Crystal record: Ba6MgCu (I4/mmm)

This crystal was built from Ba6MgAg (I4/mmm) by replacing Ag by Cu.

Our DFT code relaxed the cell in r2SCAN, with our DFT code's soft PAW datasets, plane waves to 500 eV, Gaussian smearing of 0.1 eV. A copy was also relaxed with the hybrid HSE06 (our DFT code) and PBEsol (our DFT code).

Computing times, on virtual CPUs of a shared AMD EPYC server
Method | k-points | One run
r2SCAN (our DFT code) | 6×6×6 | 1.9 min on 1 CPU
PBEsol (our DFT code) | 6×6×6 | 44 s on 1 CPU
MS-B86bl (VASP) | 6×6×6 | not given
r2SCAN+SOC (our DFT code) | 6×6×6 | 91 s on 2 CPUs
HSE06 (our DFT code) | 5×5×5 | 50 s on 8 CPUs
One run is the wall time to compute the 8-atom cell from scratch, at fixed geometry with those k-points, plus any analysis of its bands, orbitals and charges, which differs between methods.

HSE06 tends to make a metal's bands too wide and its moments too large, so a GGA is often nearer to measurement. The density of states is a broadened average over interpolated bands, and can be 20% or more from the value at the Fermi level itself.

The crystal is tetragonal (I4/mmm). Its primitive cell in JSON:
{"lattice_angstrom": [[0.0, -6.0084, 0.0], [-6.0084, 0.0, 0.0], [3.0042, -3.0042, -11.1984]], "species": ["Mg", "Cu", "Ba", "Ba", "Ba", "Ba", "Ba", "Ba"], "fractional": [[0.0, 0.0, 0.0], [0.5, 0.5, 0.0], [0.2459, 0.7541, 0.5083], [0.7541, 0.2459, 0.4917], [0.5877, 0.9123, 0.8246], [0.4123, 0.0877, 0.1754], [0.0877, 0.4123, 0.8246], [0.9123, 0.5877, 0.1754]]}

At 0 K, PBEsol finds no imaginary vibration at the zone centre. In r2SCAN it is unstable against its elements.

Property | Method and value
Formation energy (eV/atom) | r2SCAN gives 0.055, HSE06 gives 0.033, PBEsol gives 0.052
Volume per atom (Å³) | r2SCAN gives 50.53, HSE06 gives 52.22, PBEsol gives 45.71
Bulk modulus (GPa) | r2SCAN gives 11, HSE06 gives 11, PBEsol gives 13
Density of states at E_F (states/eV per atom) | r2SCAN gives 1.19, HSE06 gives 1.15, PBEsol gives 1.30

It has no band gap in r2SCAN, and the states at the Fermi level are mainly Ba d and Ba s. It has none in HSE06 either.